Relaxed structures: HfZrV2Se8

In HfZrV2Se8 at 1 GPa, every Hf atom was replaced by Ti, Nb, Mo or Sn. Each began in the structure of HfZrV2Se8, and the atoms and the lattice relaxed at 1 GPa within its symmetry.

HfZrV2Se8 (P2/m), at 1 GPa, spin-polarized, relaxed in r2SCAN+D3(BJ) (VASP):
{"group": "P2/m", "cell": {"a": 6.166, "b": 3.646, "c": 11.828, "beta": 90.16}, "sites": [["Hf", "1h", 0.5, 0.5, 0.5], ["Se", "2m", 0.3314, 0, 0.8783], ["Se", "2m", 0.3376, 0, 0.3629], ["Se", "2n", 0.1678, 0.5, 0.638], ["Se", "2n", 0.1686, 0.5, 0.1218], ["V", "1a", 0, 0, 0], ["V", "1e", 0.5, 0.5, 0], ["Zr", "1c", 0, 0, 0.5]]}

TiZrV2Se8 (P2/m), at 1 GPa, spin-polarized, relaxed in r2SCAN+D3(BJ) (VASP):
{"group": "P2/m", "cell": {"a": 6.068, "b": 3.585, "c": 11.791, "beta": 90.16}, "sites": [["Se", "2m", 0.3322, 0, 0.8763], ["Se", "2m", 0.3463, 0, 0.3671], ["Se", "2n", 0.1684, 0.5, 0.1244], ["Se", "2n", 0.1772, 0.5, 0.6371], ["Ti", "1h", 0.5, 0.5, 0.5], ["V", "1a", 0, 0, 0], ["V", "1e", 0.5, 0.5, 0], ["Zr", "1c", 0, 0, 0.5]]}

TiZrV2Se8 (P2/m), at 1 GPa, spin-polarized, relaxed in rev-vdW-DF2 (VASP):
{"group": "P2/m", "cell": {"a": 6.069, "b": 3.507, "c": 11.806, "beta": 90.09}, "sites": [["Se", "2m", 0.334, 0, 0.1261], ["Se", "2m", 0.345, 0, 0.6359], ["Se", "2n", 0.1665, 0.5, 0.8733], ["Se", "2n", 0.178, 0.5, 0.3595], ["Ti", "1h", 0.5, 0.5, 0.5], ["V", "1a", 0, 0, 0], ["V", "1e", 0.5, 0.5, 0], ["Zr", "1c", 0, 0, 0.5]]}

NbZrV2Se8 (P2/m), at 1 GPa, spin-polarized, relaxed in r2SCAN+D3(BJ) (VASP):
{"group": "P2/m", "cell": {"a": 6.06, "b": 3.556, "c": 11.878, "beta": 90.06}, "sites": [["Nb", "1h", 0.5, 0.5, 0.5], ["Se", "2m", 0.3327, 0, 0.8764], ["Se", "2m", 0.3416, 0, 0.3618], ["Se", "2n", 0.1681, 0.5, 0.1238], ["Se", "2n", 0.173, 0.5, 0.6398], ["V", "1a", 0, 0, 0], ["V", "1e", 0.5, 0.5, 0], ["Zr", "1c", 0, 0, 0.5]]}

NbZrV2Se8 (P2/m), at 1 GPa, spin-polarized, relaxed in rev-vdW-DF2 (VASP):
{"group": "P2/m", "cell": {"a": 6.015, "b": 3.471, "c": 11.996, "beta": 90.0}, "sites": [["Nb", "1h", 0.5, 0.5, 0.5], ["Se", "2m", 0.3336, 0, 0.1257], ["Se", "2m", 0.3401, 0, 0.6408], ["Se", "2n", 0.1671, 0.5, 0.8741], ["Se", "2n", 0.1731, 0.5, 0.3572], ["V", "1a", 0, 0, 0], ["V", "1e", 0.5, 0.5, 0], ["Zr", "1c", 0, 0, 0.5]]}

MoZrV2Se8 (P2/m), at 1 GPa, spin-polarized, relaxed in r2SCAN+D3(BJ) (VASP):
{"group": "P2/m", "cell": {"a": 6.032, "b": 3.482, "c": 11.977, "beta": 90.05}, "sites": [["Mo", "1h", 0.5, 0.5, 0.5], ["Se", "2m", 0.3334, 0, 0.124], ["Se", "2m", 0.3447, 0, 0.6366], ["Se", "2n", 0.167, 0.5, 0.8753], ["Se", "2n", 0.1742, 0.5, 0.3599], ["V", "1a", 0, 0, 0], ["V", "1e", 0.5, 0.5, 0], ["Zr", "1c", 0, 0, 0.5]]}

MoZrV2Se8 (P2/m), at 1 GPa, spin-polarized, relaxed in rev-vdW-DF2 (VASP):
{"group": "P2/m", "cell": {"a": 5.908, "b": 3.412, "c": 12.124, "beta": 90.05}, "sites": [["Mo", "1h", 0.5, 0.5, 0.5], ["Se", "2m", 0.3341, 0, 0.1264], ["Se", "2m", 0.3439, 0, 0.6389], ["Se", "2n", 0.1668, 0.5, 0.8731], ["Se", "2n", 0.1752, 0.5, 0.3567], ["V", "1a", 0, 0, 0], ["V", "1e", 0.5, 0.5, 0], ["Zr", "1c", 0, 0, 0.5]]}

SnZrV2Se8 (P2/m), at 1 GPa, spin-polarized, relaxed in r2SCAN+D3(BJ) (VASP):
{"group": "P2/m", "cell": {"a": 6.337, "b": 3.611, "c": 11.842, "beta": 90.71}, "sites": [["Se", "2m", 0.33, 0, 0.8799], ["Se", "2m", 0.3319, 0, 0.3614], ["Se", "2n", 0.1622, 0.5, 0.6399], ["Se", "2n", 0.1688, 0.5, 0.1212], ["Sn", "1h", 0.5, 0.5, 0.5], ["V", "1a", 0, 0, 0], ["V", "1e", 0.5, 0.5, 0], ["Zr", "1c", 0, 0, 0.5]]}

SnZrV2Se8 (P2/m), at 1 GPa, spin-polarized, relaxed in rev-vdW-DF2 (VASP):
{"group": "P2/m", "cell": {"a": 6.313, "b": 3.599, "c": 11.793, "beta": 90.46}, "sites": [["Se", "2m", 0.327, 0, 0.357], ["Se", "2m", 0.3307, 0, 0.8782], ["Se", "2n", 0.1593, 0.5, 0.6433], ["Se", "2n", 0.1689, 0.5, 0.1228], ["Sn", "1h", 0.5, 0.5, 0.5], ["V", "1a", 0, 0, 0], ["V", "1e", 0.5, 0.5, 0], ["Zr", "1c", 0, 0, 0.5]]}
